Relaxed structures: CuInS2

In CuInS2, one S atom in 16 was replaced by Se or Te. All runs used one cell of 32 atoms, in which the atoms and the lattice relaxed.

Se substituting for S in CuInS2 (I-42d), 1 in 16, relaxed in PBEsol (VASP):
32
Lattice="5.5058 -5.5049 0.0019 -5.5058 -5.5049 0.0019 -5.5058 0.0037 -11.0725" pbc="T T T"
In -2.77 -8.27 -11.041
Cu 0.008 -5.499 -11.043
S -4.312 -9.636 -9.652
S -6.714 -6.878 -9.686
S -1.211 -6.878 -9.686
S -4.312 -4.12 -9.721
Cu -5.522 -8.251 -8.298
In -8.262 -5.514 -8.291
In -2.77 -5.486 -8.331
Cu -5.498 -2.752 -8.331
S -4.138 -7.034 -6.944
S -6.855 -3.959 -6.945
S -1.401 -3.949 -6.935
S -4.139 -1.566 -6.932
Cu -2.671 -8.164 -5.636
In -0.033 -5.519 -5.571
In -5.506 -5.507 -5.529
Cu -2.765 -2.756 -5.539
S -3.959 -4.127 -4.151
Se 1.611 -4.127 -4.151
S -1.556 -1.388 -4.159
S -1.556 -6.867 -4.143
In 0 -8.253 -2.771
Cu -2.765 -5.499 -2.762
Cu 2.835 -5.595 -2.663
In -0.033 -2.736 -2.73
S -1.349 -9.8 -1.354
S -4.139 -6.688 -1.37
S 1.368 -6.726 -1.355
S -1.401 -4.306 -1.367
In -2.756 -8.246 -0.009
Cu -0.016 -5.508 -0.002

Te substituting for S in CuInS2 (I-42d), 1 in 16, relaxed in PBEsol (VASP):
32
Lattice="5.5359 -5.5243 0.0036 -5.5359 -5.5243 0.0036 -5.5359 0.0072 -11.1129" pbc="T T T"
In -2.808 -8.318 -11.037
Cu 0.021 -5.507 -11.038
S -4.34 -4.125 -9.808
S -6.755 -6.899 -9.719
S -1.231 -6.899 -9.719
S -4.34 -9.673 -9.631
In -2.808 -5.48 -8.402
Cu -5.515 -2.767 -8.404
Cu -5.569 -8.267 -8.311
In -8.3 -5.542 -8.304
S -4.158 -7.03 -6.996
S -6.851 -3.979 -7.002
S -1.446 -3.957 -6.985
S -4.164 -1.597 -6.984
Cu -2.611 -8.116 -5.753
In -0.093 -5.579 -5.665
Cu -2.795 -2.768 -5.56
In -5.531 -5.531 -5.542
S -3.985 -4.141 -4.165
Te 1.674 -4.141 -4.165
S -1.565 -1.401 -4.181
S -1.565 -6.88 -4.148
In 0.005 -8.275 -2.784
Cu -2.795 -5.514 -2.769
In -0.093 -2.702 -2.664
Cu 2.925 -5.689 -2.573
S -1.315 -9.827 -1.324
S 1.378 -6.776 -1.33
S -4.164 -6.684 -1.346
S -1.446 -4.324 -1.345
In -2.764 -8.263 -0.021
Cu -0.033 -5.538 -0.015
